Relaxed structures: V2Rh3

Films of V2Rh3 with (110) faces were cut to different thicknesses. Each has the bulk's composition, and bare surfaces. Indices refer to the conventional cell of the ordered crystal (Immm). On the cubic axes of the simpler crystal in which V and Rh aren't told apart, (110) is of the type {111}. The in-plane lattice was held at the bulk's, and all atoms relaxed.

The (110) surface of V2Rh3 (Immm), 4.3 Å film, relaxed in r2SCAN:
10
Lattice="4.4819 0 0 -2.2409 6.9766 0 0 0 15.1569" pbc="T T F"
Rh 1.327 2.643 6.542
Rh -0.914 4.333 6.542
Rh 1.327 0 6.635
V 3.568 1.528 6.554
V 1.327 5.449 6.554
Rh 3.568 0 8.522
V 1.327 1.528 8.603
Rh 3.568 2.643 8.615
Rh 1.327 4.333 8.615
V -0.914 5.449 8.603

The (110) surface of V2Rh3 (Immm), 4.3 Å film, relaxed in PBEsol:
10
Lattice="4.4827 0 0 -2.2414 6.8845 0 0 0 15.1569" pbc="T T F"
Rh 1.327 2.627 6.538
Rh -0.914 4.258 6.538
Rh 1.327 0 6.638
V 3.568 1.509 6.556
V 1.327 5.376 6.556
Rh 3.569 0 8.519
V 1.327 1.509 8.601
Rh 3.569 2.627 8.619
Rh 1.327 4.258 8.619
V -0.914 5.376 8.601

The (110) surface of V2Rh3 (Immm), 4.3 Å film, relaxed in r2SCAN+SOC:
10
Lattice="4.4827 0 0 -2.2413 6.976 0 0 0 15.1569" pbc="T T F"
Rh 1.327 2.644 6.541
Rh -0.914 4.332 6.541
Rh 1.327 0 6.637
V 3.568 1.529 6.554
V 1.327 5.447 6.554
Rh 3.568 0 8.52
V 1.327 1.529 8.603
Rh 3.568 2.644 8.616
Rh 1.327 4.332 8.616
V -0.914 5.447 8.603

The (110) surface of V2Rh3 (Immm), 6.5 Å film, relaxed in r2SCAN:
15
Lattice="4.4819 0 0 -2.2409 6.9766 0 0 0 17.3138" pbc="T T F"
V 3.372 1.535 6.477
Rh 1.181 2.684 6.526
Rh -1.06 4.293 6.526
V 1.132 5.442 6.477
Rh 1.047 0 6.703
Rh 3.263 0 8.657
V 1.022 1.538 8.657
Rh 3.263 2.618 8.657
Rh 1.022 4.358 8.657
V -1.219 5.439 8.657
Rh 0.998 0 10.611
V 3.154 1.535 10.837
Rh 0.863 2.684 10.787
Rh -1.378 4.293 10.787
V 0.913 5.442 10.837

The (110) surface of V2Rh3 (Immm), 6.5 Å film, relaxed in PBEsol:
15
Lattice="4.4827 0 0 -2.2414 6.8845 0 0 0 17.3138" pbc="T T F"
V 3.523 1.515 6.485
Rh 1.353 2.669 6.53
Rh -0.889 4.216 6.53
V 1.281 5.37 6.485
Rh 1.169 0 6.703
Rh 3.264 0 8.657
V 1.022 1.521 8.657
Rh 3.264 2.606 8.657
Rh 1.022 4.278 8.657
V -1.219 5.363 8.657
Rh 0.876 0 10.61
V 3.005 1.515 10.829
Rh 0.692 2.669 10.784
Rh 2.933 4.216 10.784
V 0.763 5.37 10.829

The (110) surface of V2Rh3 (Immm), 6.5 Å film, relaxed in r2SCAN+SOC:
15
Lattice="4.4827 0 0 -2.2413 6.976 0 0 0 17.3138" pbc="T T F"
V 3.366 1.534 6.477
Rh 1.169 2.684 6.524
Rh -1.073 4.292 6.524
V 1.124 5.442 6.477
Rh 1.048 0 6.703
Rh 3.264 0 8.657
V 1.022 1.539 8.657
Rh 3.264 2.619 8.657
Rh 1.022 4.357 8.657
V -1.219 5.437 8.657
Rh 0.996 0 10.611
V 3.162 1.534 10.836
Rh 0.876 2.684 10.79
Rh -1.365 4.292 10.79
V 0.92 5.442 10.836

The (110) surface of V2Rh3 (Immm), 8.6 Å film, relaxed in r2SCAN:
20
Lattice="4.4819 0 0 -2.2409 6.9766 0 0 0 19.4707" pbc="T T F"
V 3.681 1.524 6.502
Rh 1.486 2.694 6.546
Rh -0.755 4.283 6.546
V 1.44 5.452 6.502
Rh 1.4 0 6.643
Rh 3.4 0 8.53
V 1.022 1.5 8.636
Rh 3.264 2.669 8.636
Rh 1.023 4.307 8.636
V -1.218 5.476 8.636
V 2.653 1.5 10.834
Rh 0.412 2.669 10.835
Rh 2.653 4.307 10.835
V 0.412 5.476 10.834
Rh 0.276 0 10.941
Rh 2.275 0 12.827
Rh 2.19 2.694 12.925
Rh -0.051 4.283 12.925
V -0.005 1.524 12.969
V 2.236 5.452 12.969

The (110) surface of V2Rh3 (Immm), 8.6 Å film, relaxed in PBEsol:
20
Lattice="4.4827 0 0 -2.2414 6.8845 0 0 0 19.4707" pbc="T T F"
V 3.8 1.493 6.537
V 1.559 5.392 6.537
Rh 1.511 0 6.638
Rh 1.584 2.68 6.562
Rh -0.657 4.204 6.562
Rh 3.392 0 8.564
V 1.042 1.469 8.642
Rh 3.281 2.654 8.634
Rh 1.04 4.231 8.634
V -1.2 5.416 8.642
V 2.635 1.469 10.829
Rh 0.395 2.654 10.837
Rh 2.636 4.231 10.837
V 0.393 5.416 10.829
Rh 0.284 0 10.907
Rh 2.166 0 12.833
V -0.124 1.493 12.934
Rh 2.092 2.68 12.908
Rh -0.149 4.204 12.908
V 2.117 5.392 12.934

The (110) surface of V2Rh3 (Immm), 8.6 Å film, relaxed in r2SCAN+SOC:
20
Lattice="4.4827 0 0 -2.2413 6.976 0 0 0 19.4707" pbc="T T F"
V 3.669 1.525 6.498
Rh 1.475 2.692 6.544
Rh -0.766 4.284 6.544
V 1.428 5.451 6.498
Rh 1.392 0 6.643
Rh 3.399 0 8.528
V 1.02 1.501 8.634
Rh 3.262 2.668 8.636
Rh 1.021 4.308 8.636
V -1.221 5.475 8.634
V 2.656 1.501 10.836
Rh 0.414 2.668 10.834
Rh 2.656 4.308 10.834
V 0.415 5.475 10.836
Rh 0.278 0 10.943
Rh 2.284 0 12.828
Rh 2.201 2.692 12.927
Rh -0.04 4.284 12.927
V 0.008 1.525 12.972
V 2.249 5.451 12.972
